Crystal record: Ba2Cr2SiO7 (P21)

The starting structure is that of Sr2Al2SiO7 (P21), with Al replaced by Cr, and Sr replaced by Ba.

Method
VASP relaxed the atoms and the lattice in PBE+U, with PBE PAW potentials (O, Si, Cr_pv, Ba_sv_GW), a 520 eV cutoff, Gaussian smearing of 0.05 eV, U = 3.7 eV on Cr d and 4×3×3 k-points along the computed cell's own vectors. r2SCAN was run once at that geometry, with no U, from the same starting spins. Its potential for Cr has the 3p shell in the core. The spins are collinear and spin–orbit coupling is left out, so no moment has an orbital part. An atom's moment is the part within a sphere round it, so the atoms' moments needn't add up to the cell's. In a test, such moments on V to Ni lay typically 0.2 to 0.4 μB from measured ordered moments. In a test, a search of spin orders like the one below ended with antiparallel spins for three in four known antiferromagnets, and with parallel ones for seven in eight ferromagnets.

Computing times, on virtual CPUs of a shared Intel Xeon server
Method | k-points | Work | Runs | Total CPU time
PBE+U (VASP) | 4×3×3 | 1 cell of 24 atoms, relaxed | 7 | 5.7 h
r2SCAN (VASP) | 4×3×3 | 1 cell of 24 atoms, fixed geometry | 1 | 91 min
A total includes any relaxation, mostly from another method's geometry, and further runs for band edges, spin states, other properties or references, whose cells and meshes can differ.

The PBE+U formation energy is against the pure elements, each relaxed by the same method but with no U on Cr. It includes the fitted corrections of Wang et al. (2021) that the Materials Project uses: −0.687 eV for each O and −1.999 eV for each Cr. In a test on known compounds, such values lay typically 0.05 eV per atom from measured enthalpies, and over 0.18 in one case of ten. It doesn't show whether the crystal is stable against other compounds.

Structure
The crystal is monoclinic, P21 (No. 4), with a = 5.580 Å, b = 8.267 Å, c = 8.507 Å, β = 91.4°. These and the sites are of the conventional cell, and the computed one has 24 atoms.

Element | Site | Position | Spin moment in PBE+U (μB) | Spin moment in r2SCAN (μB)
O | 2a | 0.1615, 0.0313, 0.2413 | 0.00 | 0.02
O | 2a | 0.2983, 0.3168, 0.8625 | −0.02 | 0.01
O | 2a | 0.7485, 0.1447, 0.3759 | 0.00 | 0.00
O | 2a | 0.7995, 0.4204, 0.0692 | −0.03 | −0.01
O | 2a | 0.1738, 0.0907, 0.5440 | 0.00 | 0.01
O | 2a | 0.1494, 0.3331, 0.3416 | −0.01 | 0.00
O | 2a | 0.1721, 0.6651, 0.1877 | −0.06 | −0.03
Si | 2a | 0.0397, 0.1495, 0.3768 | 0.01 | 0.01
Cr | 2a | 0.0488, 0.0062, 0.7454 | 2.98 | 2.94
Cr | 2a | 0.0228, 0.8589, 0.1143 | 2.86 | 2.74
Ba | 2a | 0.5260, 0.1444, 0.0691 | 0.00 | 0.00
Ba | 2a | 0.5020, 0.3389, 0.5822 | 0.00 | 0.00

Results
Property | Method and value
Net spin moment of the 24-atom cell | PBE+U gives 12.00 μB, r2SCAN gives 12.00 μB
Formation energy | PBE+U gives −2.788 eV/atom
Volume | PBE+U gives 16.34 Å³ per atom

In PBE+U the state given has parallel spins, and a gap at the computed k-points. Its spins started with sizes of 4 μB on Cr. The crystal was first relaxed from a start with parallel spins, and two other patterns of signs were then tried at that geometry. The first state is the one given. The nearest other had antiparallel spins that cancel, and lay 20 meV per atom of Cr above it. An order that wasn't tried may lie lower. The relaxation kept the symmetry of the atoms and their starting spins. Any distortions of under 0.02 Å were then averaged out.